Relaxed structures: Ta2O5

The amount of C in Ta2O5 was varied, by putting it in place of one O atom (site 3 of 3) in cells of 28 and 14 atoms. In each cell the atoms and the lattice relaxed.

C substituting for O (site 3 of 3) in Ta2O5 (Pmmn), 5% C, spin-polarized, relaxed in r2SCAN:
28
Lattice="-3.8817 -0.0049 -3.8616 3.8817 -0.0049 -3.8616 0 -13.0745 -0.0166" pbc="T T T"
O -0.005 -8.972 -7.727
O 0.001 -11.124 -5.833
O -1.941 -8.533 -5.776
O 1.941 -8.538 -5.779
O 1.941 -4.539 -5.789
O 0.008 -1.97 -5.791
Ta -0.007 -11.134 -3.966
O -3.704 -13.04 -3.883
O -0.178 -13.04 -3.883
O 1.941 -10.7 -3.883
O -1.941 -10.632 -3.885
O 0.005 -8.967 -3.865
O -1.941 -6.575 -3.86
O 1.941 -6.575 -3.861
Ta -1.941 -4.677 -3.878
Ta 1.941 -4.631 -3.877
O -3.863 -4.203 -3.864
O -0.018 -4.203 -3.864
O -1.941 -2.52 -3.873
C 1.941 -2.324 -3.859
Ta -3.781 -1.846 -3.854
Ta -0.101 -1.846 -3.854
Ta -1.941 -8.473 -3.789
Ta 1.941 -8.447 -3.789
O -0.001 -11.119 -1.971
O 1.941 -4.538 -1.947
O -0.008 -1.965 -1.929
Ta 0.007 -11.129 -0.104

C substituting for O (site 3 of 3) in Ta2O5 (Pmmn), 5% C, spin-polarized, relaxed in PBEsol:
28
Lattice="-3.8801 -0.0026 -3.8611 3.8801 -0.0026 -3.8611 0 -13.0465 -0.0088" pbc="T T T"
O -0.005 -8.948 -7.723
O 0 -11.1 -5.82
O -1.94 -8.508 -5.776
O 1.94 -8.512 -5.781
O 1.94 -4.506 -5.78
O 0 -1.982 -5.794
O -3.709 -13.014 -3.876
O -0.171 -13.014 -3.876
Ta -0.005 -11.108 -3.934
O 1.94 -10.673 -3.875
O -1.94 -10.609 -3.876
O 0.005 -8.945 -3.861
O -1.94 -6.553 -3.857
O 1.94 -6.555 -3.859
Ta -1.94 -4.658 -3.859
Ta 1.94 -4.601 -3.859
O -3.858 -4.19 -3.861
O -0.022 -4.19 -3.861
O -1.94 -2.508 -3.863
C 1.94 -2.327 -3.863
Ta -3.79 -1.85 -3.863
Ta -0.09 -1.85 -3.863
Ta -1.94 -8.458 -3.81
Ta 1.94 -8.426 -3.81
O 0 -11.098 -1.959
O 1.94 -4.505 -1.941
O 0 -1.98 -1.933
Ta 0.005 -11.105 -0.073

C substituting for O (site 3 of 3) in Ta2O5 (Pmmn), 5% C, spin-polarized, relaxed in r2SCAN+D3(BJ)-ATM:
28
Lattice="-3.8769 -0.0047 -3.8576 3.8769 -0.0047 -3.8576 0 -13.0587 -0.0157" pbc="T T T"
O -0.005 -8.96 -7.718
O 0.001 -11.11 -5.826
O -1.938 -8.523 -5.77
O 1.938 -8.528 -5.772
O 1.938 -4.531 -5.784
O 0.006 -1.969 -5.785
Ta -0.007 -11.121 -3.958
O -3.695 -13.024 -3.878
O -0.182 -13.024 -3.878
O 1.938 -10.688 -3.877
O -1.938 -10.62 -3.88
O 0.005 -8.955 -3.86
O -1.938 -6.567 -3.856
O 1.938 -6.566 -3.857
Ta -1.938 -4.671 -3.876
Ta 1.938 -4.624 -3.875
O -3.859 -4.196 -3.86
O -0.018 -4.196 -3.86
O -1.938 -2.518 -3.868
C 1.938 -2.319 -3.856
Ta -1.938 -8.463 -3.788
Ta 1.938 -8.436 -3.788
Ta -3.775 -1.844 -3.849
Ta -0.101 -1.844 -3.849
O -0.001 -11.106 -1.968
O 1.938 -4.531 -1.945
O -0.006 -1.965 -1.927
Ta 0.007 -11.117 -0.1
